Crystal record: Nb3W2Al (P4/mmm)

This crystal was built from V3W2Al (P4/mmm) by replacing V by Nb.

Structure relaxed by r2SCAN in a DFT program. Relaxed separately: the hybrid HSE06.

Computing times, on virtual CPUs of a shared AMD EPYC server
Method | k-points | One run
r2SCAN | 12×12×4 | 43 s on 1 CPU
r2SCAN+SOC | 12×12×4 | 1.9 min on 4 CPUs
HSE06 | 10×10×3 | 30 s on 4 CPUs
HISS | 10×10×3 | 39 s on 4 CPUs
One run is the wall time to compute the 6-atom cell from scratch, at fixed geometry with those k-points, plus any analysis of its bands, orbitals and charges, which differs between methods.

The plasma energy is the unscreened one, from the bands' slopes on the Fermi surface, which was sampled on a fine grid of its own, and not on the k-mesh. It is not the plasmon's energy, which is shifted by transitions between bands. Among metals that have been measured, Drude fits to optical data mostly come within 10% of such values for simple and noble metals. They are up to about 40% lower for transition metals and their compounds, and lower still for strongly correlated ones. The mean over directions is a root mean square. Spin-orbit coupling can matter with W: in tests on metals with 5d elements, it lowered the plasma energy by 5% typically and 17% at most. The resistivity is only the part that phonons cause in a perfect, ordered crystal, by the Boltzmann equation with harmonic phonons and no thermal expansion. In tests, half of 74 compounds measured 1.1 to 2 times r2SCAN's value, or 1.2 to 2.1 times PBEsol's, in part from their defects. A quarter measured more, carbides often several times as much, and a few about a third less than was computed. Spin-orbit coupling is left out, and can matter with W: in tests with Ta, W, Re, Ir and Pt, leaving it out put the resistivity 4 to 36% low. The mean over directions is the inverse of the mean conductivity, and is near a polycrystal's value. HSE06 tends to make a metal's bands too wide and its moments too large, so a GGA is often nearer to measurement.

The crystal is tetragonal (P4/mmm). Its primitive cell in extended XYZ format, in Å:
6
Lattice="3.3004 0 0 0 3.3004 0 0 0 9.2784" pbc="T T T"
Al 1.65 1.65 4.639
Nb 0 0 0
Nb 0 0 3.095
Nb 0 0 6.183
W 1.65 1.65 1.618
W 1.65 1.65 7.661

Method | Formation energy (eV/atom) | Volume per atom (Å³) | Resistivity from phonons at 300 K (mean over directions), in μΩ cm | Drude plasma energy (mean over directions), in eV
r2SCAN | −0.127 | 16.84 | 27.6 | 3.71
HSE06 | −0.148 | 16.72 | n/a | n/a

It has no band gap in r2SCAN, and the states at the Fermi level are mainly Nb d and W d. It has none in HSE06 or HISS either.

At 0 K, r2SCAN finds no imaginary vibration in a supercell of 192 atoms.